Triclinic Cu2Pb3GeAs6 from first principles

Cu2Pb3GeAs6 was derived from CuGe2As3 (Cc) by replacing 75% of the Ge by Pb in an ordered pattern.

Structure relaxed by r2SCAN in a DFT program. Relaxed separately: the hybrid HSE06 and PBEsol.

Computing times, on virtual CPUs of a shared AMD EPYC server
Method | k-points | One run
r2SCAN | 6×6×5 | 3.5 min on 4 CPUs
PBEsol | 6×6×5 | 2.7 min on 2 CPUs
HSE06 | 6×6×5 | 2.7 min on 12 CPUs
One run is the wall time to compute the 12-atom cell from scratch, at fixed geometry with those k-points, plus any analysis of its bands, orbitals and charges, which differs between methods.

HSE06 tends to make a metal's bands too wide and its moments too large, so a GGA is often nearer to measurement. The density of states is a broadened average over interpolated bands, and can be 20% or more from the value at the Fermi level itself.

Method | Formation energy (eV/atom) | Volume per atom (Å³) | Density of states within 0.4 eV of E_F (states/eV per atom)
r2SCAN | 0.015 | 26.01 | 0.21
HSE06 | 0.037 | 26.00 | 0.10
PBEsol | 0.112 | 25.64 | 0.25

It has no band gap in r2SCAN. It has none in HSE06 either.

At 0 K, r2SCAN finds no imaginary vibration at the zone centre. Its r2SCAN energy of mixing from CuGe2As3 and CuPb2As3 in the Cc structure is +13 meV/atom.

data_Cu2Pb3GeAs6
_symmetry_space_group_name_H-M 'P1'
_symmetry_Int_Tables_number 1
_cell_length_a 7.256
_cell_length_b 7.259
_cell_length_c 7.27
_cell_angle_alpha 80.13
_cell_angle_beta 70.11
_cell_angle_gamma 60.08
loop_
_atom_site_label
_atom_site_fract_x
_atom_site_fract_y
_atom_site_fract_z
Cu1 0.0776 0.845 0.9925
Cu2 0.9204 0.1627 0.5031
Pb1 0.2438 0.5133 0.5091
Pb2 0.7476 0.4911 0.013
Pb3 0.3964 0.1553 0.0156
Ge1 0.5682 0.8345 0.5121
As1 0.7328 0.8326 0.1478
As2 0.5807 0.1375 0.6128
As3 0.8512 0.4908 0.6111
As4 0.3329 0.535 0.1121
As5 0.0172 0.1251 0.163
As6 0.1842 0.8771 0.6467